CoPd2Fe (P2/m)

This crystal was built from CoPd2Ni (P2/m; itself made from Ni by substitution) by replacing Ni by Fe.

How was it computed?
The geometry is from PBEsol (VASP, 450 eV cutoff) under symmetry constraints. Single-point runs followed with r2SCAN (VASP). Values from the machine-learned potential PET-OMat-S follow a separate relaxation.

Computing times, on virtual CPUs of a shared server
Method | k-points | One run
PBEsol (VASP) | 9×15×9 | 4.8 min on 1 CPU
r2SCAN (VASP) | 9×15×9 | 7.5 min on 4 CPUs
PET-OMat-S | n/a | under 1 s on 1 CPU
One run is the wall time to compute the 4-atom cell from scratch, at fixed geometry with those k-points, plus any analysis of its bands, orbitals and charges, which differs between methods.

The plasma energy is the unscreened one, from the bands' slopes on the Fermi surface, which was sampled on a fine grid of its own, and not on the k-mesh. It is not the plasmon's energy, which is shifted by transitions between bands. Among metals that have been measured, Drude fits to optical data mostly come within 10% of such values for simple and noble metals. They are up to about 40% lower for transition metals and their compounds, and lower still for strongly correlated ones. The mean over directions is a root mean square. Bulk CoPd2Fe was computed with parallel spins. At its relaxed geometry under PBEsol, the lower of two antiparallel starts ends about 70 meV per magnetic atom higher, and no other order was tried.

Where are the atoms?
The crystal is monoclinic (P2/m). Its primitive cell in POSCAR format:
CoPd2Fe
1.0
4.5655 0 0.0166
0 2.6737 0
-1.5069 0 4.2525
Co Fe Pd
1 1 2
Direct
0 0.5 0.5
0.5 0 0.5
0 0 0
0.5 0.5 0

What does the calculation predict?
Property | PBEsol | PET-OMat-S | r2SCAN
Formation energy (eV/atom) | 0.059 | 0.032 | n/a
Spin moment per atom (μB) | 1.34 | n/a | 1.39
Volume per atom (Å³) | 12.99 | 13.62 | n/a
Drude plasma energy (mean over directions), in eV | 6.16 | n/a | n/a

It has no band gap in PBEsol, and the states at the Fermi level are mainly Co d, Pd d and Fe d.

What is known of its stability?
At 0 K, PET-OMat-S finds no imaginary vibration in a supercell of 64 atoms. In PBEsol it is unstable against its elements.